TaRuNiCu (I-4m2)

TaRuNiCu was modelled from TaRhNiCu (I-4m2) by replacing Rh by Ru.

Our DFT code relaxed the cell in r2SCAN, with our DFT code's soft PAW datasets, plane waves to 500 eV, Gaussian smearing of 0.1 eV. A copy was also relaxed with PBEsol (our DFT code).

Computing times, on virtual CPUs of a shared AMD EPYC server
Method | k-points | One run
r2SCAN (our DFT code) | 12×12×12 | 66 s on 1 CPU
PBEsol (our DFT code) | 12×12×12 | 46 s on 1 CPU
r2SCAN+rVV10 (our DFT code) | 12×12×12 | 49 s on 1 CPU
r2SCAN-L (VASP) | 12×12×12 | not given
HSE06 (our DFT code) | 10×10×10 | 65 s on 6 CPUs
One run is the wall time to compute the 4-atom cell from scratch, at fixed geometry with those k-points, plus any analysis of its bands, orbitals and charges, which differs between methods.

The properties listed below are for a state with no moment on Ni. The plasma energy is the unscreened one, from the bands' slopes on the Fermi surface, which was sampled on a fine grid of its own, and not on the k-mesh. It is not the plasmon's energy, which is shifted by transitions between bands. Among metals that have been measured, Drude fits to optical data mostly come within 10% of such values for simple and noble metals. They are up to about 40% lower for transition metals and their compounds, and lower still for strongly correlated ones. The mean over directions is a root mean square. Spin-orbit coupling can matter with Ta: in tests on metals with 5d elements, it lowered the plasma energy by 5% typically and 17% at most. The resistivity is only the part that phonons cause in a perfect, ordered crystal, by the Boltzmann equation with harmonic phonons and no thermal expansion. In tests, half of 74 compounds measured 1.1 to 2 times r2SCAN's value, or 1.2 to 2.1 times PBEsol's, in part from their defects. A quarter measured more, carbides often several times as much, and a few about a third less than was computed. Spin-orbit coupling is left out, and can matter with Ta: in tests with Ta, W, Re, Ir and Pt, leaving it out put the resistivity 4 to 36% low. The mean over directions is the inverse of the mean conductivity, and is near a polycrystal's value.

{"space_group": "I-4m2 (No. 119)", "abc_angstrom": [3.879, 3.879, 7.096], "angles": [90, 90, 90], "sites": [["Ni", "2d", 0.5, 0, 0.25], ["Cu", "2b", 0, 0, 0.5], ["Ru", "2c", 0, 0.5, 0.25], ["Ta", "2a", 0, 0, 0]]}

Formation energy (eV/atom): r2SCAN gives −0.171, PBEsol gives −0.160
Volume per atom (Å³): r2SCAN gives 13.35, PBEsol gives 13.17
Resistivity from phonons at 300 K (mean over directions), in μΩ cm: r2SCAN gives 17.6, PBEsol gives 18.7
Drude plasma energy (mean over directions), in eV: r2SCAN gives 4.84, PBEsol gives 4.71

It has no band gap in r2SCAN. It has none in HSE06 either.

At 0 K, r2SCAN finds no imaginary vibration in a supercell of 500 atoms.